Relaxed structures: Si

A uniaxial stress strained pure Si along [0001]. Positive strain is tensile. The atoms and the rest of the lattice relaxed, so that the only stress is the imposed one.

Si (P63/mmc), +0.8% uniaxial strain along [0001], relaxed in r2SCAN (VASP):
{"group": "P6_3/mmc", "cell": {"a": 3.825, "c": 6.387}, "sites": [["Si", "4f", "1/3", "2/3", 0.0636]]}

Si (P63/mmc), +0.8% uniaxial strain along [0001], relaxed in PBEsol (Quantum ESPRESSO):
{"group": "P6_3/mmc", "cell": {"a": 3.819, "c": 6.372}, "sites": [["Si", "4f", "1/3", "2/3", 0.0636]]}

Si (P63/mmc), +0.8% uniaxial strain along [0001], relaxed in LDA (GPAW):
{"group": "P6_3/mmc", "cell": {"a": 3.8, "c": 6.345}, "sites": [["Si", "4f", "1/3", "2/3", 0.0636]]}

Si (P63/mmc), +0.8% uniaxial strain along [0001], relaxed in rSCAN (GPAW):
{"group": "P6_3/mmc", "cell": {"a": 3.826, "c": 6.389}, "sites": [["Si", "4f", "1/3", "2/3", 0.0636]]}

Si (P63/mmc), +1.6% uniaxial strain along [0001], relaxed in r2SCAN (VASP):
{"group": "P6_3/mmc", "cell": {"a": 3.821, "c": 6.438}, "sites": [["Si", "4f", "1/3", "2/3", 0.064]]}

Si (P63/mmc), +1.6% uniaxial strain along [0001], relaxed in PBEsol (Quantum ESPRESSO):
{"group": "P6_3/mmc", "cell": {"a": 3.814, "c": 6.422}, "sites": [["Si", "4f", "1/3", "2/3", 0.0641]]}

Si (P63/mmc), +1.6% uniaxial strain along [0001], relaxed in LDA (GPAW):
{"group": "P6_3/mmc", "cell": {"a": 3.796, "c": 6.395}, "sites": [["Si", "4f", "1/3", "2/3", 0.0641]]}

Si (P63/mmc), +1.6% uniaxial strain along [0001], relaxed in rSCAN (GPAW):
{"group": "P6_3/mmc", "cell": {"a": 3.822, "c": 6.44}, "sites": [["Si", "4f", "1/3", "2/3", 0.064]]}

Si (P63/mmc), +2.4% uniaxial strain along [0001], relaxed in r2SCAN (VASP):
{"group": "P6_3/mmc", "cell": {"a": 3.817, "c": 6.488}, "sites": [["Si", "4f", "1/3", "2/3", 0.0645]]}

Si (P63/mmc), +2.4% uniaxial strain along [0001], relaxed in PBEsol (Quantum ESPRESSO):
{"group": "P6_3/mmc", "cell": {"a": 3.81, "c": 6.473}, "sites": [["Si", "4f", "1/3", "2/3", 0.0646]]}

Si (P63/mmc), +2.4% uniaxial strain along [0001], relaxed in LDA (GPAW):
{"group": "P6_3/mmc", "cell": {"a": 3.791, "c": 6.446}, "sites": [["Si", "4f", "1/3", "2/3", 0.0646]]}

Si (P63/mmc), +2.4% uniaxial strain along [0001], relaxed in rSCAN (GPAW):
{"group": "P6_3/mmc", "cell": {"a": 3.818, "c": 6.491}, "sites": [["Si", "4f", "1/3", "2/3", 0.0645]]}

Si (P63/mmc), +2.4% uniaxial strain along [0001], other dimensions held, relaxed in r2SCAN (VASP):
{"group": "P6_3/mmc", "cell": {"a": 3.829, "c": 6.488}, "sites": [["Si", "4f", "1/3", "2/3", 0.0642]]}

Si (P63/mmc), +2.4% uniaxial strain along [0001], other dimensions held, relaxed in PBEsol (Quantum ESPRESSO):
{"group": "P6_3/mmc", "cell": {"a": 3.823, "c": 6.473}, "sites": [["Si", "4f", "1/3", "2/3", 0.0643]]}

Si (P63/mmc), +2.4% uniaxial strain along [0001], other dimensions held, relaxed in LDA (GPAW):
{"group": "P6_3/mmc", "cell": {"a": 3.805, "c": 6.446}, "sites": [["Si", "4f", "1/3", "2/3", 0.0644]]}

Si (P63/mmc), +2.4% uniaxial strain along [0001], other dimensions held, relaxed in rSCAN (GPAW):
{"group": "P6_3/mmc", "cell": {"a": 3.83, "c": 6.491}, "sites": [["Si", "4f", "1/3", "2/3", 0.0642]]}
